Relaxed structures: MoSeTe

In MoSeTe, every Mo atom was replaced by Hf or W. Each began in the structure of MoSeTe, and the atoms and the lattice relaxed within its symmetry.

MoSeTe (R3m), relaxed in PBE+D3(BJ) (VASP):
{"group": "R3m", "cell": {"a": 3.395, "c": 19.72}, "sites": [["Mo", "3a", 0, 0, 0.3375], ["Se", "3a", 0, 0, 0.7528], ["Te", "3a", 0, 0, 0.576]]}

MoSeTe (R3m), relaxed in LDA (GPAW):
{"group": "R3m", "cell": {"a": 3.361, "c": 19.763}, "sites": [["Mo", "3a", 0, 0, 0.6626], ["Se", "3a", 0, 0, 0.2484], ["Te", "3a", 0, 0, 0.4226]]}

HfSeTe (R3m), relaxed in PBE+D3(BJ) (VASP):
{"group": "R3m", "cell": {"a": 3.735, "c": 19.962}, "sites": [["Hf", "3a", 0, 0, 0.3392], ["Se", "3a", 0, 0, 0.7519], ["Te", "3a", 0, 0, 0.5753]]}

HfSeTe (R3m), relaxed in LDA (SIESTA):
{"group": "R3m", "cell": {"a": 3.701, "c": 19.615}, "sites": [["Hf", "3a", 0, 0, 0.3391], ["Se", "3a", 0, 0, 0.7528], ["Te", "3a", 0, 0, 0.5744]]}

WSeTe (R3m), relaxed in PBE+D3(BJ) (VASP):
{"group": "R3m", "cell": {"a": 3.395, "c": 19.896}, "sites": [["Se", "3a", 0, 0, 0.7527], ["Te", "3a", 0, 0, 0.5762], ["W", "3a", 0, 0, 0.3374]]}

WSeTe (R3m), relaxed in LDA (GPAW):
{"group": "R3m", "cell": {"a": 3.36, "c": 19.98}, "sites": [["Se", "3a", 0, 0, 0.7512], ["Te", "3a", 0, 0, 0.5778], ["W", "3a", 0, 0, 0.3373]]}

HfSeTe (R3m), held on the lattice of MoSeTe, relaxed in PBE+D3(BJ) (VASP):
{"group": "R3m", "cell": {"a": 3.395, "c": 19.72}, "sites": [["Hf", "3a", 0, 0, 0.6597], ["Se", "3a", 0, 0, 0.2405], ["Te", "3a", 0, 0, 0.4335]]}

HfSeTe (R3m), held on the lattice of MoSeTe, relaxed in LDA (SIESTA):
{"group": "R3m", "cell": {"a": 3.398, "c": 19.786}, "sites": [["Hf", "3a", 0, 0, 0.3403], ["Se", "3a", 0, 0, 0.7582], ["Te", "3a", 0, 0, 0.5678]]}
